Relaxed structures: Zn2HfO4

One point defect at a time was put into Zn2HfO4: O vacancy (next to 2 Hf and 2 Zn); Zn vacancy (4-fold site); Hf vacancy. The perfect cell has 28 atoms. Its lattice was held, and the atoms relaxed.

Zn2HfO4 (Imma), relaxed in LDA (SIESTA):
{"group": "Imma", "cell": {"a": 5.915, "b": 6.193, "c": 8.639}, "sites": [["Hf", "4b", 0, 0, 0.5], ["O", "8h", 0, 0.0174, 0.7374], ["O", "8i", 0.2312, 0.25, 0.4973], ["Zn", "4d", 0.25, 0.25, 0.75], ["Zn", "4e", 0, 0.25, 0.139]]}

A neutral O vacancy (next to 2 Hf and 2 Zn) in Zn2HfO4 (Imma), 28-atom cell, relaxed in r2SCAN (VASP):
27
Lattice="-5.9856 0 0 0 -6.2659 0 0 0 8.7447" pbc="T T T"
Hf -2.852 -6.247 0.021
Hf -2.852 -3.152 0.021
O -4.284 -1.566 0.025
O -1.544 -1.566 0.03
Zn -5.898 -1.566 1.185
Zn -4.833 -4.699 1.849
O -3.047 -6.136 2.077
O -3.047 -3.263 2.077
O -0.019 -6.214 2.312
O -0.019 -3.185 2.312
Zn -2.084 -4.699 3.083
Zn -2.912 -1.566 3.083
Hf -5.862 -3.091 4.308
O -4.54 -1.566 4.316
O -1.329 -1.566 4.309
Hf -5.862 -0.042 4.308
O -4.648 -4.699 4.44
Zn -2.829 -4.699 5.574
O -0.027 -3.017 6.375
Zn -1.571 -1.566 6.425
O -0.027 -0.115 6.375
O -3.001 -3.029 6.685
Zn -4.545 -1.566 6.696
O -3.001 -0.104 6.685
Zn -5.919 -4.699 7.43
O -1.551 -4.699 8.611
O -4.316 -4.699 8.666

A neutral O vacancy (next to 2 Hf and 2 Zn) in Zn2HfO4 (Imma), 28-atom cell, relaxed in PBEsol (VASP):
27
Lattice="-5.9721 0 0 0 -6.2543 0 0 0 8.7379" pbc="T T T"
Hf -2.856 -6.236 0.013
Hf -2.856 -3.146 0.013
O -4.289 -1.564 0.035
O -1.548 -1.564 0.043
Zn -5.901 -1.564 1.203
Zn -4.797 -4.691 1.867
O -3.044 -6.118 2.075
O -3.044 -3.264 2.075
O -0.037 -6.188 2.315
O -0.037 -3.193 2.315
Zn -2.027 -4.691 3.05
Zn -2.9 -1.564 3.065
Hf -5.839 -3.086 4.313
O -4.522 -1.564 4.302
O -1.322 -1.564 4.299
Hf -5.839 -0.041 4.313
O -4.624 -4.691 4.45
Zn -2.784 -4.691 5.54
O -0.032 -3.009 6.378
Zn -1.577 -1.564 6.413
O -0.032 -0.118 6.378
O -2.998 -3.026 6.672
Zn -4.541 -1.564 6.699
O -2.998 -0.101 6.672
Zn -5.917 -4.691 7.429
O -1.556 -4.691 8.604
O -4.317 -4.691 8.656

A neutral O vacancy (next to 2 Hf and 2 Zn) in Zn2HfO4 (Imma), 28-atom cell, relaxed in LDA (SIESTA):
27
Lattice="-5.9147 0 0 0 -6.1932 0 0 0 8.639" pbc="T T T"
Hf -2.835 -6.173 0.007
Hf -2.835 -3.117 0.007
O -4.261 -1.548 0.034
O -1.53 -1.548 0.026
Zn -5.855 -1.548 1.194
Zn -4.718 -4.645 1.897
O -3.04 -6.057 2.059
O -3.04 -3.232 2.059
O -0.091 -6.105 2.287
O -0.091 -3.185 2.287
Zn -1.921 -4.645 2.931
Zn -2.875 -1.548 3.045
Hf -5.786 -3.062 4.278
O -4.475 -1.548 4.264
O -1.316 -1.548 4.262
Hf -5.786 -0.034 4.278
O -4.555 -4.645 4.368
Zn -2.707 -4.645 5.417
O -0.034 -2.981 6.321
O -0.034 -0.115 6.321
Zn -1.56 -1.548 6.357
O -2.969 -3.005 6.582
Zn -4.489 -1.548 6.61
O -2.969 -0.092 6.582
Zn -5.853 -4.645 7.371
O -1.534 -4.645 8.536
O -4.283 -4.645 8.575

A neutral Zn vacancy (4-fold site) in Zn2HfO4 (Imma), 28-atom cell, spin-polarized, relaxed in r2SCAN (VASP):
27
Lattice="-5.9856 0 0 0 -6.2659 0 0 0 8.7447" pbc="T T T"
O -4.345 -1.566 0.102
O -1.641 -1.566 0.102
Zn 0 -1.566 1.231
O -2.993 -5.911 2.038
O -2.993 -3.488 2.038
Zn -4.528 -4.699 2.22
Zn -1.457 -4.699 2.22
O 0 -6.114 2.284
O 0 -3.285 2.284
O -4.622 -4.699 4.408
O -1.364 -4.699 4.408
Hf 0 -3.09 4.404
O -4.666 -1.566 4.432
O -1.319 -1.566 4.432
Hf 0 -0.043 4.404
Zn -2.993 -4.699 5.494
O 0 -3.016 6.496
Zn -4.47 -1.566 6.477
Zn -1.516 -1.566 6.477
O 0 -0.117 6.496
O -2.993 -3.019 6.663
O -2.993 -0.114 6.663
Zn 0 -4.699 7.522
Hf -2.993 -6.259 8.696
O -4.368 -4.699 8.667
O -1.618 -4.699 8.667
Hf -2.993 -3.14 8.696

A neutral Zn vacancy (4-fold site) in Zn2HfO4 (Imma), 28-atom cell, spin-polarized, relaxed in PBEsol (VASP):
27
Lattice="-5.9721 0 0 0 -6.2543 0 0 0 8.7379" pbc="T T T"
O -4.343 -1.564 0.095
O -1.629 -1.564 0.095
Zn 0 -1.564 1.239
O -2.986 -5.931 2.029
O -2.986 -3.451 2.029
Zn -4.496 -4.691 2.225
Zn -1.476 -4.691 2.225
O 0 -6.099 2.281
O 0 -3.283 2.281
O -4.609 -4.691 4.423
O -1.363 -4.691 4.423
Hf 0 -3.082 4.386
O -4.652 -1.564 4.426
O -1.32 -1.564 4.426
Hf 0 -0.045 4.386
Zn -2.986 -4.691 5.508
O 0 -3.001 6.493
Zn -4.462 -1.564 6.479
Zn -1.51 -1.564 6.479
O 0 -0.126 6.493
O -2.986 -3.003 6.649
O -2.986 -0.124 6.649
Zn 0 -4.691 7.508
O -4.356 -4.691 8.637
O -1.616 -4.691 8.637
Hf -2.986 -6.248 8.711
Hf -2.986 -3.133 8.711

A neutral Zn vacancy (4-fold site) in Zn2HfO4 (Imma), 28-atom cell, spin-polarized, relaxed in LDA (SIESTA):
27
Lattice="-5.9147 0 0 0 -6.1932 0 0 0 8.639" pbc="T T T"
O -4.313 -1.548 0.065
O -1.602 -1.548 0.065
Zn 0 -1.548 1.211
O -2.957 -5.895 2.023
O -2.957 -3.394 2.023
O 0 -6.042 2.24
Zn -4.451 -4.645 2.195
Zn -1.464 -4.645 2.195
O 0 -3.248 2.24
Hf 0 -3.05 4.328
Hf 0 -0.047 4.328
O -4.564 -4.645 4.363
O -1.351 -4.645 4.363
O -4.595 -1.548 4.376
O -1.32 -1.548 4.376
Zn -2.957 -4.645 5.441
O 0 -2.972 6.424
Zn -4.421 -1.548 6.423
Zn -1.493 -1.548 6.423
O 0 -0.125 6.424
O -2.957 -2.98 6.573
O -2.957 -0.116 6.573
Zn 0 -4.645 7.432
Hf -2.957 -6.188 8.627
O -4.322 -4.645 8.56
O -1.592 -4.645 8.56
Hf -2.957 -3.102 8.627

A neutral Hf vacancy in Zn2HfO4 (Imma), 28-atom cell, spin-polarized, relaxed in r2SCAN (VASP):
{"group": "P2/m", "cell": {"a": 6.266, "b": 5.986, "c": 8.745, "beta": 90.0}, "sites": [["Hf", "1c", 0, 0, 0.5], ["Hf", "1e", 0.5, 0.5, 0], ["Hf", "1g", 0.5, 0, 0.5], ["O", "2m", 0.0144, 0, 0.7382], ["O", "2m", 0.4745, 0, 0.7363], ["O", "2n", 0.0149, 0.5, 0.7372], ["O", "2n", 0.4683, 0.5, 0.761], ["O", "4o", 0.2495, 0.2284, 0.4954], ["O", "4o", 0.2707, 0.2546, 0.0036], ["Zn", "2m", 0.2537, 0, 0.1391], ["Zn", "2n", 0.2739, 0.5, 0.3666], ["Zn", "4o", 0.2365, 0.2445, 0.774]]}

A neutral Hf vacancy in Zn2HfO4 (Imma), 28-atom cell, spin-polarized, relaxed in PBEsol (VASP):
{"group": "P2/m", "cell": {"a": 6.254, "b": 5.972, "c": 8.738, "beta": 90.0}, "sites": [["Hf", "1c", 0, 0, 0.5], ["Hf", "1e", 0.5, 0.5, 0], ["Hf", "1g", 0.5, 0, 0.5], ["O", "2m", 0.0129, 0, 0.7396], ["O", "2m", 0.4662, 0, 0.7378], ["O", "2n", 0.0272, 0.5, 0.7384], ["O", "2n", 0.4759, 0.5, 0.7598], ["O", "4o", 0.2499, 0.227, 0.4908], ["O", "4o", 0.2725, 0.2534, 0.0029], ["Zn", "2m", 0.2571, 0, 0.1372], ["Zn", "2n", 0.2535, 0.5, 0.3608], ["Zn", "4o", 0.2319, 0.2498, 0.7735]]}

A neutral Hf vacancy in Zn2HfO4 (Imma), 28-atom cell, spin-polarized, relaxed in LDA (SIESTA):
{"group": "P2/m", "cell": {"a": 6.193, "b": 5.915, "c": 8.639, "beta": 90.0}, "sites": [["Hf", "1c", 0, 0, 0.5], ["Hf", "1e", 0.5, 0.5, 0], ["Hf", "1g", 0.5, 0, 0.5], ["O", "2m", 0.012, 0, 0.7398], ["O", "2m", 0.4678, 0, 0.7388], ["O", "2n", 0.023, 0.5, 0.7397], ["O", "2n", 0.4739, 0.5, 0.7585], ["O", "4o", 0.2499, 0.2287, 0.4943], ["O", "4o", 0.2694, 0.2549, 0.0021], ["Zn", "2m", 0.2569, 0, 0.1362], ["Zn", "2n", 0.2563, 0.5, 0.3624], ["Zn", "4o", 0.2314, 0.25, 0.7712]]}
